Crystal record: LaNi2B (P6222)

The starting structure is that of LaPt2B (P6222), with Pt replaced by Ni.

VASP relaxed the atoms and the lattice in PBE, with PBE PAW potentials (B, Ni_pv, La), a 520 eV cutoff, Gaussian smearing of 0.1 eV and 6×6×4 k-points along the computed cell's own vectors. The spins are collinear and spin–orbit coupling is left out, so no moment has an orbital part. An atom's moment is the part within a sphere round it, so the atoms' moments needn't add up to the cell's.

Computing times, on virtual CPUs of a shared Intel Xeon server
Method | k-points | Work | Runs | Total CPU time
PBE (VASP) | 6×6×4 | 1 cell of 12 atoms, relaxed | 6 | 3.7 h
A total includes any relaxation, mostly from another method's geometry, and further runs for band edges, spin states, other properties or references, whose cells and meshes can differ.

The PBE formation energy is against the pure elements, each relaxed by the same method, and has no fitted corrections. In a test on known compounds, such values lay typically 0.05 eV per atom from measured enthalpies, and over 0.18 in one case of ten. It doesn't show whether the crystal is stable against other compounds.

The crystal is hexagonal (P6222). Its 12-atom cell in fractional coordinates:
a, b, c = 5.477, 5.477, 6.735 Å; α, β, γ = 90°, 90°, 120°
B 0 0.5 0.1667
B 0.5 0.5 0.8333
B 0.5 0 0.5
Ni 0.2729 0.1364 0.6667
Ni 0.1364 0.8636 0.3333
Ni 0.8636 0.7271 0
Ni 0.8636 0.1364 0.3333
Ni 0.1364 0.2729 0
Ni 0.7271 0.8636 0.6667
La 0.5 0.5 0.3333
La 0 0.5 0.6667
La 0.5 0 0

Spin moments in μB, in the same order of atoms:
PBE: 0.00 0.00 0.00 0.00 0.00 0.00 0.00 0.00 0.00 0.00 0.00 0.00

Net spin moment of the 12-atom cell: PBE gives 0.00 μB
Formation energy: PBE gives −0.372 eV/atom
Volume: PBE gives 14.58 Å³ per atom

In PBE the state given has no atom with a moment of 0.1 μB or more, and no gap or one of under 0.1 eV. Its spins started with sizes of 1.5 μB on Ni. The crystal was first relaxed from a start with parallel spins, and two other patterns of signs were then tried at that geometry. Both ended with much the same moments as the first. An order that wasn't tried may lie lower. The relaxation kept the symmetry of the atoms and their starting spins. Any distortions of under 0.02 Å were then averaged out.